Orthorhombic TlMn3F7 from first principles

The starting structure is that of NaCu3F7 (C2/c), with Cu replaced by Mn, and Na replaced by Tl.

Method
VASP relaxed the atoms and the lattice in PBE+U, with PBE PAW potentials (F, Mn_pv, Tl_d), a 520 eV cutoff, Gaussian smearing of 0.05 eV, U = 3.9 eV on Mn d and 4×4×4 k-points along the computed cell's own vectors. r2SCAN was run once at that geometry, with no U, from the same starting spins. The spins are collinear and spin–orbit coupling is left out, so no moment has an orbital part. An atom's moment is the part within a sphere round it, so the atoms' moments needn't add up to the cell's. In a test, such moments on V to Ni lay typically 0.2 to 0.4 μB from measured ordered moments. In a test, a search of spin orders like the one below ended with antiparallel spins for three in four known antiferromagnets, and with parallel ones for seven in eight ferromagnets.

Computing times, on virtual CPUs of a shared Intel Xeon server
Method | k-points | Work | Runs | Total CPU time
PBE+U (VASP) | 4×4×4 | 1 cell of 22 atoms, relaxed | 6 | 5.6 h
r2SCAN (VASP) | 4×4×4 | 1 cell of 22 atoms, fixed geometry | 1 | 2.3 h
A total includes any relaxation, mostly from another method's geometry, and further runs for band edges, spin states, other properties or references, whose cells and meshes can differ.

A machine-learned potential finds that the relaxed structure, once disturbed, distorts and gains about 22 meV per atom or more. The PBE+U formation energy is against the pure elements, each relaxed by the same method but with no U on Mn. It includes the fitted corrections of Wang et al. (2021) that the Materials Project uses: −0.462 eV for each F and −1.668 eV for each Mn. In a test on known compounds, such values lay typically 0.05 eV per atom from measured enthalpies, and over 0.18 in one case of ten. It doesn't show whether the crystal is stable against other compounds.

Structure
The crystal is orthorhombic (Imma). Its 22-atom cell in fractional coordinates:
a, b, c = 7.886, 7.886, 7.406 Å; α, β, γ = 118.01°, 118.01°, 59.66°
F 0.9039 0.0961 0.25
F 0.0961 0.9039 0.75
F 0.3219 0.3041 0.063
F 0.6959 0.6781 0.437
F 0.6781 0.6959 0.937
F 0.3041 0.3219 0.563
F 0.3345 0.9442 0.1608
F 0.0558 0.6655 0.3392
F 0.0558 0.6655 0.8822
F 0.3345 0.9442 0.6178
F 0.9442 0.3345 0.1178
F 0.6655 0.0558 0.3822
F 0.9442 0.3345 0.6608
F 0.6655 0.0558 0.8392
Mn 0.5 0 0.5
Mn 0 0.5 0
Mn 0 0 0.5
Mn 0 0 0
Mn 0 0.5 0.5
Mn 0.5 0 0
Tl 0.5 0.5 0
Tl 0.5 0.5 0.5

Spin moments in μB, in the same order of atoms:
PBE+U: 0.00 0.00 0.00 0.00 0.00 0.00 −0.01 0.02 −0.01 0.02 −0.01 0.02 0.02 −0.01 4.67 4.67 4.66 −4.66 −4.68 −4.68 0.00 0.00
r2SCAN: 0.00 0.00 0.00 0.00 0.00 0.00 −0.01 0.03 −0.01 0.03 −0.01 0.03 0.03 −0.01 4.62 4.62 4.60 −4.59 −4.62 −4.62 0.00 0.00

Results
Property | Method and value
Net spin moment of the 22-atom cell | PBE+U gives 0.00 μB, r2SCAN gives 0.00 μB
Formation energy | PBE+U gives −2.752 eV/atom
Volume | PBE+U gives 15.19 Å³ per atom

In PBE+U the state given has antiparallel spins that cancel, and a gap at the computed k-points. Its spins started with sizes of 5 μB on Mn. The crystal was first relaxed from a start with parallel spins, and two other patterns of signs were then tried at that geometry. The lower lay 10 meV per atom of Mn below the first state, so it was relaxed in its turn and is the one given. The first had parallel spins, with a net moment of 30.00 μB for this cell. An order that wasn't tried may lie lower. The relaxation kept the symmetry of the atoms and their starting spins. Any distortions of under 0.02 Å were then averaged out. The crystal started in the space group C2/c and ended in Imma. That change may belong to this one state at 0 K, and need not be seen in a sample.